Relaxed structures: BiSbSeTe2

In BiSbSeTe2, every Bi atom was replaced by Sc or As. Each began in the structure of BiSbSeTe2, and the atoms and the lattice relaxed within its symmetry.

BiSbSeTe2 (R3m), relaxed in LDA (GPAW):
{"group": "R3m", "cell": {"a": 4.205, "c": 29.085}, "sites": [["Bi", "3a", 0, 0, 0.3941], ["Sb", "3a", 0, 0, 0.6053], ["Se", "3a", 0, 0, 0.9981], ["Te", "3a", 0, 0, 0.2135], ["Te", "3a", 0, 0, 0.789]]}

BiSbSeTe2 (R3m), relaxed in r2SCAN+rVV10 (VASP):
{"group": "R3m", "cell": {"a": 4.257, "c": 30.663}, "sites": [["Bi", "3a", 0, 0, 0.3924], ["Sb", "3a", 0, 0, 0.6072], ["Se", "3a", 0, 0, 0.9982], ["Te", "3a", 0, 0, 0.2182], ["Te", "3a", 0, 0, 0.784]]}

BiSbSeTe2 (R3m), relaxed in vdW-DF-C09 (SIESTA):
{"group": "R3m", "cell": {"a": 4.276, "c": 29.859}, "sites": [["Bi", "3a", 0, 0, 0.6063], ["Sb", "3a", 0, 0, 0.3943], ["Se", "3a", 0, 0, 0.0016], ["Te", "3a", 0, 0, 0.2122], ["Te", "3a", 0, 0, 0.7857]]}

ScSbSeTe2 (R3m), relaxed in vdW-DF-C09 (SIESTA):
{"group": "R3m", "cell": {"a": 4.081, "c": 29.525}, "sites": [["Sb", "3a", 0, 0, 0.3955], ["Sc", "3a", 0, 0, 0.6067], ["Se", "3a", 0, 0, 0.991], ["Te", "3a", 0, 0, 0.2177], ["Te", "3a", 0, 0, 0.7891]]}

AsSbSeTe2 (R3m), relaxed in LDA (GPAW):
{"group": "R3m", "cell": {"a": 4.035, "c": 28.388}, "sites": [["As", "3a", 0, 0, 0.394], ["Sb", "3a", 0, 0, 0.6082], ["Se", "3a", 0, 0, 0.0042], ["Te", "3a", 0, 0, 0.2117], ["Te", "3a", 0, 0, 0.7819]]}

AsSbSeTe2 (R3m), relaxed in r2SCAN+rVV10 (VASP):
{"group": "R3m", "cell": {"a": 4.083, "c": 29.9}, "sites": [["As", "3a", 0, 0, 0.6077], ["Sb", "3a", 0, 0, 0.39], ["Se", "3a", 0, 0, 0.9963], ["Te", "3a", 0, 0, 0.2224], ["Te", "3a", 0, 0, 0.7835]]}

AsSbSeTe2 (R3m), relaxed in vdW-DF-C09 (SIESTA):
{"group": "R3m", "cell": {"a": 4.121, "c": 29.04}, "sites": [["As", "3a", 0, 0, 0.3942], ["Sb", "3a", 0, 0, 0.6082], ["Se", "3a", 0, 0, 0.0037], ["Te", "3a", 0, 0, 0.212], ["Te", "3a", 0, 0, 0.7818]]}
